Relaxed structures: RhPdCuAl

Biaxial strain was applied to RhPdCuAl in the (111) plane. Positive strain is tensile. The atoms and the rest of the lattice relaxed, so that the only stress is the imposed one.

RhPdCuAl (F-43m), relaxed in vdW-DF-cx (VASP):
{"group": "F-43m", "cell": {"a": 5.952}, "sites": [["Al", "4c", 0.25, 0.25, 0.25], ["Cu", "4d", 0.25, 0.25, 0.75], ["Pd", "4b", 0, 0, 0.5], ["Rh", "4a", 0, 0, 0]]}

RhPdCuAl (F-43m), relaxed in mBEEF (VASP):
{"group": "F-43m", "cell": {"a": 5.925}, "sites": [["Al", "4d", 0.25, 0.25, 0.75], ["Cu", "4c", 0.25, 0.25, 0.25], ["Pd", "4b", 0, 0, 0.5], ["Rh", "4a", 0, 0, 0]]}

RhPdCuAl (F-43m), relaxed in r2SCAN+D3(BJ) (our DFT code):
{"group": "F-43m", "cell": {"a": 5.922}, "sites": [["Al", "4d", 0.25, 0.25, 0.75], ["Cu", "4c", 0.25, 0.25, 0.25], ["Pd", "4b", 0, 0, 0.5], ["Rh", "4a", 0, 0, 0]]}

RhPdCuAl (F-43m), relaxed in HSE06 (our DFT code):
{"group": "F-43m", "cell": {"a": 5.959}, "sites": [["Al", "4d", 0.25, 0.25, 0.75], ["Cu", "4c", 0.25, 0.25, 0.25], ["Pd", "4b", 0, 0, 0.5], ["Rh", "4a", 0, 0, 0]]}

RhPdCuAl (F-43m), +1% biaxial strain in the (111) plane, relaxed in r2SCAN (our DFT code):
{"group": "R3m", "cell": {"a": 4.254, "c": 10.246}, "sites": [["Al", "3a", 0, 0, 0.7501], ["Cu", "3a", 0, 0, 0.2499], ["Pd", "3a", 0, 0, 0.5004], ["Rh", "3a", 0, 0, 0.9996]]}

RhPdCuAl (F-43m), +1% biaxial strain in the (111) plane, relaxed in PBEsol (our DFT code):
{"group": "R3m", "cell": {"a": 4.239, "c": 10.212}, "sites": [["Al", "3a", 0, 0, 0.7501], ["Cu", "3a", 0, 0, 0.2499], ["Pd", "3a", 0, 0, 0.5004], ["Rh", "3a", 0, 0, 0.9996]]}

RhPdCuAl (F-43m), +1% biaxial strain in the (111) plane, relaxed in r2SCAN+D3(BJ) (our DFT code):
{"group": "R3m", "cell": {"a": 4.23, "c": 10.189}, "sites": [["Al", "3a", 0, 0, 0.2499], ["Cu", "3a", 0, 0, 0.7501], ["Pd", "3a", 0, 0, 0.4996], ["Rh", "3a", 0, 0, 0.0004]]}

RhPdCuAl (F-43m), +1% biaxial strain in the (111) plane, relaxed in HSE06 (our DFT code):
{"group": "R3m", "cell": {"a": 4.256, "c": 10.245}, "sites": [["Al", "3a", 0, 0, 0.2498], ["Cu", "3a", 0, 0, 0.7501], ["Pd", "3a", 0, 0, 0.4995], ["Rh", "3a", 0, 0, 0.0006]]}

RhPdCuAl (F-43m), +2% biaxial strain in the (111) plane, relaxed in r2SCAN (our DFT code):
{"group": "R3m", "cell": {"a": 4.296, "c": 10.182}, "sites": [["Al", "3a", 0, 0, 0.7502], ["Cu", "3a", 0, 0, 0.2499], ["Pd", "3a", 0, 0, 0.5008], ["Rh", "3a", 0, 0, 0.9991]]}

RhPdCuAl (F-43m), +2% biaxial strain in the (111) plane, relaxed in PBEsol (our DFT code):
{"group": "R3m", "cell": {"a": 4.281, "c": 10.15}, "sites": [["Al", "3a", 0, 0, 0.7502], ["Cu", "3a", 0, 0, 0.2499], ["Pd", "3a", 0, 0, 0.5007], ["Rh", "3a", 0, 0, 0.9992]]}

RhPdCuAl (F-43m), +2% biaxial strain in the (111) plane, relaxed in r2SCAN+D3(BJ) (our DFT code):
{"group": "R3m", "cell": {"a": 4.271, "c": 10.127}, "sites": [["Al", "3a", 0, 0, 0.7502], ["Cu", "3a", 0, 0, 0.2499], ["Pd", "3a", 0, 0, 0.5007], ["Rh", "3a", 0, 0, 0.9992]]}

RhPdCuAl (F-43m), +2% biaxial strain in the (111) plane, relaxed in HSE06 (our DFT code):
{"group": "R3m", "cell": {"a": 4.298, "c": 10.179}, "sites": [["Al", "3a", 0, 0, 0.2497], ["Cu", "3a", 0, 0, 0.7501], ["Pd", "3a", 0, 0, 0.499], ["Rh", "3a", 0, 0, 0.0012]]}

RhPdCuAl (F-43m), +3% biaxial strain in the (111) plane, relaxed in r2SCAN (our DFT code):
{"group": "R3m", "cell": {"a": 4.338, "c": 10.124}, "sites": [["Al", "3a", 0, 0, 0.7503], ["Cu", "3a", 0, 0, 0.2498], ["Pd", "3a", 0, 0, 0.5012], ["Rh", "3a", 0, 0, 0.9987]]}

RhPdCuAl (F-43m), +3% biaxial strain in the (111) plane, relaxed in PBEsol (our DFT code):
{"group": "R3m", "cell": {"a": 4.323, "c": 10.094}, "sites": [["Al", "3a", 0, 0, 0.7502], ["Cu", "3a", 0, 0, 0.2498], ["Pd", "3a", 0, 0, 0.5011], ["Rh", "3a", 0, 0, 0.9988]]}

RhPdCuAl (F-43m), +3% biaxial strain in the (111) plane, relaxed in vdW-DF-cx (VASP):
{"group": "R3m", "cell": {"a": 4.335, "c": 10.124}, "sites": [["Al", "3a", 0, 0, 0.2498], ["Cu", "3a", 0, 0, 0.7501], ["Pd", "3a", 0, 0, 0.4989], ["Rh", "3a", 0, 0, 0.0012]]}

RhPdCuAl (F-43m), +3% biaxial strain in the (111) plane, relaxed in mBEEF (VASP):
{"group": "R3m", "cell": {"a": 4.315, "c": 10.089}, "sites": [["Al", "3a", 0, 0, 0.7502], ["Cu", "3a", 0, 0, 0.2499], ["Pd", "3a", 0, 0, 0.5011], ["Rh", "3a", 0, 0, 0.9987]]}

RhPdCuAl (F-43m), +3% biaxial strain in the (111) plane, relaxed in r2SCAN+D3(BJ) (our DFT code):
{"group": "R3m", "cell": {"a": 4.313, "c": 10.071}, "sites": [["Al", "3a", 0, 0, 0.2497], ["Cu", "3a", 0, 0, 0.7502], ["Pd", "3a", 0, 0, 0.4989], ["Rh", "3a", 0, 0, 0.0012]]}

RhPdCuAl (F-43m), +3% biaxial strain in the (111) plane, relaxed in HSE06 (our DFT code):
{"group": "R3m", "cell": {"a": 4.34, "c": 10.122}, "sites": [["Al", "3a", 0, 0, 0.7505], ["Cu", "3a", 0, 0, 0.2498], ["Pd", "3a", 0, 0, 0.5015], ["Rh", "3a", 0, 0, 0.9983]]}

RhPdCuAl (F-43m), +3% biaxial strain in the (111) plane, other dimensions held, relaxed in r2SCAN (our DFT code):
{"group": "R3m", "cell": {"a": 4.338, "c": 10.316}, "sites": [["Al", "3a", 0, 0, 0.7502], ["Cu", "3a", 0, 0, 0.2499], ["Pd", "3a", 0, 0, 0.5008], ["Rh", "3a", 0, 0, 0.9991]]}

RhPdCuAl (F-43m), +3% biaxial strain in the (111) plane, other dimensions held, relaxed in PBEsol (our DFT code):
{"group": "R3m", "cell": {"a": 4.323, "c": 10.28}, "sites": [["Al", "3a", 0, 0, 0.7502], ["Cu", "3a", 0, 0, 0.2499], ["Pd", "3a", 0, 0, 0.5008], ["Rh", "3a", 0, 0, 0.9992]]}

RhPdCuAl (F-43m), +3% biaxial strain in the (111) plane, other dimensions held, relaxed in r2SCAN+D3(BJ) (our DFT code):
{"group": "R3m", "cell": {"a": 4.313, "c": 10.258}, "sites": [["Al", "3a", 0, 0, 0.2498], ["Cu", "3a", 0, 0, 0.7501], ["Pd", "3a", 0, 0, 0.4993], ["Rh", "3a", 0, 0, 0.0008]]}

RhPdCuAl (F-43m), +3% biaxial strain in the (111) plane, other dimensions held, relaxed in HSE06 (our DFT code):
{"group": "R3m", "cell": {"a": 4.34, "c": 10.322}, "sites": [["Al", "3a", 0, 0, 0.7504], ["Cu", "3a", 0, 0, 0.2499], ["Pd", "3a", 0, 0, 0.501], ["Rh", "3a", 0, 0, 0.9988]]}
